Ba2IrGaN (P4/mmm)

The starting structure is a calculated one from the Alexandria database (agm001613591).

Our DFT code relaxed the cell in r2SCAN, with our DFT code's soft PAW datasets, plane waves to 500 eV, Gaussian smearing of 0.1 eV. A copy was also relaxed with PBEsol (our DFT code), the machine-learned potential PET-OMat-S and the hybrid HSE06 (our DFT code).

Computing times, on virtual CPUs of a shared AMD EPYC server
Method | k-points | One run
r2SCAN (our DFT code) | 6×6×10 | 54 s on 1 CPU
r2SCAN (VASP) | 6×6×10 | not given
PBEsol (our DFT code) | 6×6×10 | 28 s on 1 CPU
TM (VASP) | 6×6×10 | not given
SCAN (VASP) | 6×6×10 | not given
HSE06 (our DFT code) | 6×6×10 | 39 s on 4 CPUs
PET-OMat-S | n/a | under 1 s on 1 CPU
One run is the wall time to compute the 5-atom cell from scratch, at fixed geometry with those k-points, plus any analysis of its bands, orbitals and charges, which differs between methods.

HSE06 tends to make a metal's bands too wide and its moments too large, so a GGA is often nearer to measurement. The density of states is a broadened average over interpolated bands, and can be 20% or more from the value at the Fermi level itself. A review of the runs doubts the density of states from r2SCAN (our DFT code), TM (VASP), SCAN (VASP) and HSE06 (our DFT code), as the cell's symmetry or starting geometry may have kept it from a lower structure.

data_Ba2IrGaN
_symmetry_space_group_name_H-M 'P4/mmm'
_symmetry_Int_Tables_number 123
_cell_length_a 5.872
_cell_length_b 5.872
_cell_length_c 3.746
_cell_angle_alpha 90
_cell_angle_beta 90
_cell_angle_gamma 90
loop_
_atom_site_label
_atom_site_fract_x
_atom_site_fract_y
_atom_site_fract_z
N1 0 0 0.5
Ga1 0.5 0.5 0
Ba1 0 0.5 0.5
Ir1 0 0 0

At 0 K, PBEsol finds no imaginary vibration at the zone centre, though PET-OMat-S finds it unstable, with imaginary vibration in a supercell of 80 atoms (down to 33i cm⁻¹).

Method | Formation energy (eV/atom) | Bulk modulus (GPa) | Density of states within 0.4 eV of E_F (states/eV per atom) | Shear modulus (GPa)
r2SCAN | −0.519 | n/a | 0.57 | n/a
PBEsol | −0.468 | 66 | 0.57 | 23
PET-OMat-S | −0.442 | 58 | n/a | 23
HSE06 | −0.409 | 63 | 0.50 | n/a